Relaxed structures: HfSi

A uniaxial stress strained HfSi along [100]. Positive strain is tensile. The atoms and the rest of the lattice relaxed, so that the only stress is the imposed one.

HfSi (Pnma), -1% uniaxial strain along [100], relaxed in PBE (VASP):
{"group": "Pnma", "cell": {"a": 6.829, "b": 3.808, "c": 5.253}, "sites": [["Hf", "4c", 0.1751, 0.25, 0.1266], ["Si", "4c", 0.0432, 0.25, 0.6397]]}

HfSi (Pnma), -0.5% uniaxial strain along [100], relaxed in PBE (VASP):
{"group": "Pnma", "cell": {"a": 6.863, "b": 3.8, "c": 5.249}, "sites": [["Hf", "4c", 0.1754, 0.25, 0.1265], ["Si", "4c", 0.0432, 0.25, 0.6399]]}

HfSi (Pnma), +0.5% uniaxial strain along [100], relaxed in PBE (VASP):
{"group": "Pnma", "cell": {"a": 6.932, "b": 3.784, "c": 5.241}, "sites": [["Hf", "4c", 0.1761, 0.25, 0.1262], ["Si", "4c", 0.0431, 0.25, 0.6403]]}

HfSi (Pnma), +1% uniaxial strain along [100], relaxed in PBE (VASP):
{"group": "Pnma", "cell": {"a": 6.967, "b": 3.776, "c": 5.237}, "sites": [["Hf", "4c", 0.1764, 0.25, 0.126], ["Si", "4c", 0.0431, 0.25, 0.6405]]}

HfSi (Pnma), +1% uniaxial strain along [100], other dimensions held, relaxed in PBE (VASP):
{"group": "Pnma", "cell": {"a": 6.967, "b": 3.792, "c": 5.245}, "sites": [["Hf", "4c", 0.1764, 0.25, 0.1263], ["Si", "4c", 0.0431, 0.25, 0.6406]]}
